Ga6N2P2SbAs (P1)

Ga6N2P2SbAs was modelled from Al3NPSb (Cm; itself made from AlP by substitution) by replacing 50% of the Sb by As in an ordered pattern, then replacing Al by Ga.

The geometry is from r2SCAN (our DFT code, 500 eV cutoff). Values from PBEsol (our DFT code) and the machine-learned potential PET-MAD-S 1.6 follow a separate relaxation.

Computing times, on virtual CPUs of a shared AMD EPYC server
Method | k-points | One run
r2SCAN (our DFT code) | 5×6×6 | 3.7 min on 1 CPU
PBEsol (our DFT code) | 5×6×6 | 2.4 min on 1 CPU
r2SCAN+SOC (our DFT code) | 5×6×6 | 3 min on 4 CPUs
r2SCAN-L (VASP) | 5×6×6 | not given
HSE12s (VASP) | 3×3×3 | not given
HSE06 (our DFT code) | 5×6×6 | 2.1 min on 8 CPUs
PET-MAD-S 1.6 | n/a | under 1 s on 1 CPU
One run is the wall time to compute the 12-atom cell from scratch, at fixed geometry with those k-points, plus any analysis of its bands, orbitals and charges, which differs between methods.

The formation energy's elemental references include orthorhombic P. The hardness isn't simulated, but is estimated as 0.151 times the shear modulus, by Teter's empirical rule. In tests on known covalent crystals, that was typically within 20% of the measured hardness, and at times 50% off. It leaves out the hardening of real samples by alloying, dopants and other defects.

The crystal is triclinic, P1 (No. 1), with a = 6.427 Å, b = 6.430 Å, c = 6.482 Å, α = 60.4°, β = 80.9°, γ = 71.2°. Its sites are N (0.626, 0.128, 0.989), (0.123, 0.626, 0.000); Ga (0.969, 0.979, 0.977), (0.472, 0.479, 0.990), (0.005, 0.634, 0.737), (0.509, 0.154, 0.712), (0.536, 0.874, 0.287), (0.017, 0.389, 0.295); P (0.624, 0.785, 0.675), (0.123, 0.286, 0.675); As (0.624, 0.461, 0.327); Sb (0.122, 0.956, 0.334).

Method | Formation energy (eV/atom) | Volume per atom (Å³) | Bulk modulus (GPa) | Vickers hardness estimate (GPa)
r2SCAN | −0.284 | 18.36 | n/a | n/a
PBEsol | −0.209 | 18.22 | 91 | 7.7
PET-MAD-S 1.6 | −0.280 | 18.34 | 89 | 7.9

It has no band gap in r2SCAN. It has none in HSE06 either.

At 0 K, r2SCAN finds no imaginary vibration at the zone centre.